Relaxed structures: Hf4GeSi

In Hf4GeSi, a fraction x of the Hf atoms was replaced by Zr. Every composition used one cell of 6 atoms with 4 of these sites, and the atoms and the lattice relaxed.

Hf4GeSi (I422), relaxed in SG4 (VASP):
{"group": "I422", "cell": {"a": 6.532, "c": 5.205}, "sites": [["Ge", "2a", 0, 0, 0], ["Hf", "8j", 0.1563, 0.3437, 0.25], ["Si", "2b", 0, 0, 0.5]]}

Hf4GeSi (I422), relaxed in r2SCAN+D3(BJ)-ATM (our DFT code):
{"group": "I422", "cell": {"a": 6.558, "c": 5.218}, "sites": [["Ge", "2a", 0, 0, 0], ["Hf", "8j", 0.156, 0.344, 0.25], ["Si", "2b", 0, 0, 0.5]]}

Hf4GeSi (I422), relaxed in HSE06 (our DFT code):
{"group": "I422", "cell": {"a": 6.61, "c": 5.22}, "sites": [["Ge", "2a", 0, 0, 0], ["Hf", "8j", 0.1556, 0.3444, 0.25], ["Si", "2b", 0, 0, 0.5]]}

Hf4GeSi (I422), relaxed in rev-vdW-DF2 (CP2K):
{"group": "I422", "cell": {"a": 6.588, "c": 5.263}, "sites": [["Ge", "2a", 0, 0, 0], ["Hf", "8j", 0.1556, 0.3444, 0.25], ["Si", "2b", 0, 0, 0.5]]}

Hf3ZrGeSi (C2), relaxed in PBEsol (our DFT code):
{"group": "C2", "cell": {"a": 5.23, "b": 9.234, "c": 5.319, "beta": 119.44}, "sites": [["Ge", "2a", 0, 0, 0], ["Hf", "2b", 0, 0.4059, 0.5], ["Hf", "4c", 0.1567, 0.7502, 0.8136], ["Si", "2a", 0, 0.4999, 0], ["Zr", "2b", 0, 0.0937, 0.5]]}

Hf3ZrGeSi (C2), relaxed in SG4 (VASP):
{"group": "C2", "cell": {"a": 5.231, "b": 9.242, "c": 5.323, "beta": 119.43}, "sites": [["Ge", "2a", 0, 0, 0], ["Hf", "2b", 0, 0.0939, 0.5], ["Hf", "4c", 0.157, 0.7498, 0.8139], ["Si", "2a", 0, 0.5001, 0], ["Zr", "2b", 0, 0.4064, 0.5]]}

Hf3ZrGeSi (C2), relaxed in HSE06 (our DFT code):
{"group": "C2", "cell": {"a": 5.247, "b": 9.351, "c": 5.369, "beta": 119.25}, "sites": [["Ge", "2a", 0, 0.9998, 0], ["Hf", "2b", 0, 0.0948, 0.5], ["Hf", "4c", 0.1563, 0.7498, 0.8122], ["Si", "2a", 0, 0.5, 0], ["Zr", "2b", 0, 0.4059, 0.5]]}

Hf3ZrGeSi (C2), relaxed in rev-vdW-DF2 (CP2K):
{"group": "C2", "cell": {"a": 5.285, "b": 9.315, "c": 5.369, "beta": 119.44}, "sites": [["Ge", "2a", 0, 0.0002, 0], ["Hf", "2b", 0, 0.4055, 0.5], ["Hf", "4c", 0.1559, 0.7501, 0.812], ["Si", "2a", 0, 0.4999, 0], ["Zr", "2b", 0, 0.0942, 0.5]]}

Hf2Zr2GeSi (C2), relaxed in PBEsol (our DFT code):
{"group": "C2", "cell": {"a": 8.401, "b": 6.555, "c": 5.256, "beta": 128.72}, "sites": [["Ge", "2a", 0, 0, 0], ["Hf", "4c", 0.1563, 0.3432, 0.4062], ["Si", "2b", 0, 0.0003, 0.5], ["Zr", "4c", 0.157, 0.6566, 0.907]]}

Hf2Zr2GeSi (C2), relaxed in SG4 (VASP):
{"group": "C2", "cell": {"a": 8.406, "b": 6.56, "c": 5.257, "beta": 128.71}, "sites": [["Ge", "2a", 0, 0.9999, 0], ["Hf", "4c", 0.1565, 0.6569, 0.9065], ["Si", "2b", 0, 0.9997, 0.5], ["Zr", "4c", 0.1571, 0.3433, 0.4071]]}

Hf2Zr2GeSi (C2), relaxed in r2SCAN+D3(BJ)-ATM (our DFT code):
{"group": "C2", "cell": {"a": 8.443, "b": 6.594, "c": 5.276, "beta": 128.65}, "sites": [["Ge", "2a", 0, 0.0002, 0], ["Hf", "4c", 0.1562, 0.3433, 0.4062], ["Si", "2b", 0, 0.0006, 0.5], ["Zr", "4c", 0.1567, 0.6563, 0.9066]]}

Hf2Zr2GeSi (C2), relaxed in HSE06 (our DFT code):
{"group": "C2", "cell": {"a": 8.469, "b": 6.626, "c": 5.274, "beta": 128.52}, "sites": [["Ge", "2a", 0, 0.9997, 0], ["Hf", "4c", 0.1556, 0.3439, 0.4054], ["Si", "2b", 0, 0, 0.5], ["Zr", "4c", 0.1567, 0.6563, 0.9066]]}

Hf2Zr2GeSi (C2), relaxed in rev-vdW-DF2 (CP2K):
{"group": "C2", "cell": {"a": 8.477, "b": 6.61, "c": 5.309, "beta": 128.73}, "sites": [["Ge", "2a", 0, 0.9995, 0], ["Hf", "4c", 0.1557, 0.3441, 0.4057], ["Si", "2b", 0, 0.0001, 0.5], ["Zr", "4c", 0.1566, 0.6561, 0.9065]]}

HfZr3GeSi (C2), relaxed in PBEsol (our DFT code):
{"group": "C2", "cell": {"a": 5.286, "b": 9.303, "c": 5.333, "beta": 119.7}, "sites": [["Ge", "2a", 0, 0, 0], ["Hf", "2b", 0, 0.4072, 0.5], ["Si", "2a", 0, 0.4998, 0], ["Zr", "2b", 0, 0.0926, 0.5], ["Zr", "4c", 0.1562, 0.7502, 0.8125]]}

HfZr3GeSi (C2), relaxed in SG4 (VASP):
{"group": "C2", "cell": {"a": 5.285, "b": 9.311, "c": 5.338, "beta": 119.67}, "sites": [["Ge", "2a", 0, 0.9999, 0], ["Hf", "2b", 0, 0.4073, 0.5], ["Si", "2a", 0, 0.4998, 0], ["Zr", "2b", 0, 0.0925, 0.5], ["Zr", "4c", 0.1565, 0.7502, 0.813]]}

HfZr3GeSi (C2), relaxed in HSE06 (our DFT code):
{"group": "C2", "cell": {"a": 5.306, "b": 9.39, "c": 5.381, "beta": 119.54}, "sites": [["Ge", "2a", 0, 0.0001, 0], ["Hf", "2b", 0, 0.4065, 0.5], ["Si", "2a", 0, 0.5, 0], ["Zr", "2b", 0, 0.0929, 0.5], ["Zr", "4c", 0.156, 0.7502, 0.8122]]}

HfZr3GeSi (C2), relaxed in rev-vdW-DF2 (CP2K):
{"group": "C2", "cell": {"a": 5.339, "b": 9.38, "c": 5.378, "beta": 119.73}, "sites": [["Ge", "2a", 0, 0.0002, 0], ["Hf", "2b", 0, 0.4063, 0.5], ["Si", "2a", 0, 0.4999, 0], ["Zr", "2b", 0, 0.0931, 0.5], ["Zr", "4c", 0.1557, 0.7502, 0.8115]]}

Zr4GeSi (I422), relaxed in SG4 (VASP):
{"group": "I422", "cell": {"a": 6.583, "c": 5.314}, "sites": [["Ge", "2a", 0, 0, 0], ["Si", "2b", 0, 0, 0.5], ["Zr", "8j", 0.1571, 0.3429, 0.25]]}

Zr4GeSi (I422), relaxed in r2SCAN+D3(BJ)-ATM (our DFT code):
{"group": "I422", "cell": {"a": 6.625, "c": 5.336}, "sites": [["Ge", "2a", 0, 0, 0], ["Si", "2b", 0, 0, 0.5], ["Zr", "8j", 0.1568, 0.3432, 0.25]]}

Zr4GeSi (I422), relaxed in HSE06 (our DFT code):
{"group": "I422", "cell": {"a": 6.634, "c": 5.337}, "sites": [["Ge", "2a", 0, 0, 0], ["Si", "2b", 0, 0, 0.5], ["Zr", "8j", 0.1568, 0.3432, 0.25]]}

Zr4GeSi (I422), relaxed in rev-vdW-DF2 (CP2K):
{"group": "I422", "cell": {"a": 6.626, "c": 5.369}, "sites": [["Ge", "2a", 0, 0, 0], ["Si", "2b", 0, 0, 0.5], ["Zr", "8j", 0.1563, 0.3437, 0.25]]}
